Relaxed structures: CeIr2Si2

Films of CeIr2Si2 with (100) faces were cut to different thicknesses. Each has the bulk's composition, and bare surfaces. The in-plane lattice was held at the bulk's, and all atoms relaxed.

CeIr2Si2 (I4/mmm), relaxed in PBEsol (VASP):
{"group": "I4/mmm", "cell": {"a": 4.056, "c": 10.033}, "sites": [["Ce", "2a", 0, 0, 0], ["Ir", "4d", 0, 0.5, 0.25], ["Si", "4e", 0, 0, 0.3788]]}

The (100) surface of CeIr2Si2 (I4/mmm), 4.1 Å film, relaxed in PBEsol (VASP):
10
Lattice="10.0332 0 0 0 4.0565 0 0 0 15.0273" pbc="T T F"
Si 1.33 2.028 6.253
Si 8.704 2.028 6.253
Ir 2.396 0 6.608
Ir 7.637 0 6.608
Ce 5.017 2.028 6.9
Ce 0 0 8.127
Ir 2.621 2.028 8.419
Ir 7.412 2.028 8.419
Si 3.687 0 8.774
Si 6.346 0 8.774

The (100) surface of CeIr2Si2 (I4/mmm), 6.1 Å film, relaxed in PBEsol (VASP):
15
Lattice="10.0332 0 0 0 4.0565 0 0 0 17.0547" pbc="T T F"
Si 1.356 2.028 6.37
Si 8.677 2.028 6.37
Ce 5.017 2.028 6.46
Ir 2.508 0 6.597
Ir 7.526 0 6.597
Ce 0 0 8.527
Si 3.81 0 8.527
Si 6.224 0 8.527
Ir 2.559 2.028 8.527
Ir 7.474 2.028 8.527
Ir 2.508 0 10.458
Ir 7.526 0 10.458
Ce 5.017 2.028 10.595
Si 1.356 2.028 10.684
Si 8.677 2.028 10.684

The (100) surface of CeIr2Si2 (I4/mmm), 8.1 Å film, relaxed in PBEsol (VASP):
20
Lattice="10.0332 0 0 0 4.0565 0 0 0 19.082" pbc="T T F"
Si 1.588 2.028 6.265
Si 8.446 2.028 6.265
Ce 5.017 2.028 6.431
Ir 2.668 0 6.62
Ir 7.365 0 6.62
Ce 0 0 8.201
Ir 2.595 2.028 8.537
Ir 7.439 2.028 8.537
Si 3.832 0 8.662
Si 6.201 0 8.662
Si 1.184 2.028 10.42
Si 8.849 2.028 10.42
Ir 2.422 0 10.545
Ir 7.611 0 10.545
Ce 5.017 2.028 10.881
Ir 2.349 2.028 12.462
Ir 7.684 2.028 12.462
Ce 0 0 12.651
Si 3.429 0 12.817
Si 6.604 0 12.817
